Computed properties of Sc2Se3 (P-31c)

The starting structure is a calculated one from the Open Quantum Materials Database.

Method
VASP relaxed the cell in r2SCAN, with PBE PAW potentials (Sc_sv, Se), a 450 eV cutoff, Gaussian smearing of 0.1 eV. That geometry also served for the hybrid HSE06 (VASP). A copy was also relaxed with PBEsol (VASP).

Computing times, on virtual CPUs of a shared Intel Xeon server
Method | k-points | One run
r2SCAN (VASP) | 6×6×3 | 3.7 min on 16 CPUs
PBEsol (VASP) | 6×6×3 | 3 min on 8 CPUs
TM (VASP) | 6×6×3 | 13 min on 6 CPUs
HSE06 (VASP) | 3×3×2 | 22 min on 16 CPUs
One run is the wall time to compute the 20-atom cell from scratch, at fixed geometry with those k-points, plus any analysis of its bands, orbitals and charges, which differs between methods.

Properties
Property | r2SCAN | HSE06 | PBEsol
Band gap (eV) | 1.28 | 1.83 | 0.74
Formation energy (eV/atom) | −1.961 | n/a | −1.700
Volume per atom (Å³) | 24.74 | n/a | 23.80
Harmonic-mean electron mass (m_e) | 0.835 | n/a | n/a
Harmonic-mean hole mass (m_e) | 0.35 | n/a | n/a

In r2SCAN the gap is indirect; the valence edge is mainly Se p; the conduction edge is mainly Sc d.

Experiment
A sample of this composition has been made, with a cell that fits Fddd (quoted by Materials Cloud (n.d.)).

Stability
At 0 K, the machine-learned potential PET-OMat-S finds no imaginary vibration in a supercell of 80 atoms.

Structure
The crystal is trigonal (P-31c). Its primitive cell in extended XYZ format, in Å:
20
Lattice="6.6949 0 0 -3.3475 5.798 0 0 0 12.7468" pbc="T T T"
Sc 0 0 0
Sc 0 0 6.373
Sc 0 3.865 3.187
Sc 3.347 1.933 9.56
Sc 0 3.865 6.585
Sc 3.347 1.933 6.162
Sc 0 3.865 12.535
Sc 3.347 1.933 0.211
Se -1.025 1.983 1.535
Se 4.372 3.815 11.212
Se 2.143 3.919 1.535
Se 1.205 1.879 11.212
Se -1.118 5.694 1.535
Se 4.466 0.104 11.212
Se 1.118 5.694 4.839
Se 2.229 0.104 7.908
Se 1.025 1.983 4.839
Se 2.323 3.815 7.908
Se -2.143 3.919 4.839
Se 5.49 1.879 7.908